Crystal record: CoMg8 (P-62m)

This crystal was modelled from CoIn8 (P-62m) by replacing In by Zn, then replacing Zn by Mg.

Method
VASP relaxed the cell in r2SCAN, with PBE PAW potentials (Mg, Co), a 450 eV cutoff, Gaussian smearing of 0.1 eV. That geometry also served for r2SCAN-L (VASP). A copy was also relaxed with PBEsol (VASP) and the machine-learned potential PET-OMat-S.

Computing times, on virtual CPUs of a shared Intel Xeon server
Method | k-points | One run
r2SCAN (VASP) | 5×5×12 | not given
r2SCAN (GPAW) | 5×5×12 | 5.6 min on 6 CPUs
PBEsol (VASP) | 5×5×12 | not given
r2SCAN-L (VASP) | 5×5×12 | not given
PET-OMat-S | n/a | under 1 s on 1 CPU
PBEsol+DMFT (w2dynamics) | 10×6×6 | not given
One run is the wall time to compute the 9-atom cell from scratch, at fixed geometry with those k-points, plus any analysis of its bands, orbitals and charges, which differs between methods. DMFT's k-points and times are for primitive cells, which can have fewer atoms, and one run covers its bands and all the iterations of its loop.

The properties listed below are for a state with no moment on Co. r2SCAN-L is an orbital-free form of r2SCAN, which takes the density's Laplacian in place of the kinetic energy density. The density of states is a broadened average over interpolated bands, and can be 20% or more from the value at the Fermi level itself.

Structure
{"space_group": "P-62m (No. 189)", "abc_angstrom": [8.216, 8.216, 3.148], "angles": [90, 90, 120], "sites": [["Co", "1a", 0, 0, 0], ["Mg", "2d", 0.3333, 0.6667, 0.5], ["Mg", "3f", 0, 0.3558, 0], ["Mg", "3g", 0, 0.7468, 0.5]]}

Stability
At 0 K, PET-OMat-S finds it unstable, with imaginary vibration in a supercell of 36 atoms (down to 78i cm⁻¹). In r2SCAN it is unstable against its elements.

Properties
Property | Method and value
Formation energy (eV/atom) | r2SCAN gives 0.113, PBEsol gives 0.080, PET-OMat-S gives 0.075
Volume per atom (Å³) | r2SCAN gives 20.44, PBEsol gives 20.47, PET-OMat-S gives 20.86
Bulk modulus (GPa) | PET-OMat-S gives 36
Density of states within 0.4 eV of E_F (states/eV per atom) | r2SCAN gives 0.52, PBEsol gives 0.59, r2SCAN-L gives 0.57

It has no band gap in r2SCAN, and the states at the Fermi level are mainly Co d. Dynamical mean-field theory (PBEsol+DMFT in w2dynamics; U = 7.3 eV and J = 0.88 eV on Co d) describes the paramagnet at 600 K. Such results depend on U and J. The paramagnet is a Fermi liquid. It has a mass enhancement of 1.3 and no large unscreened d moment.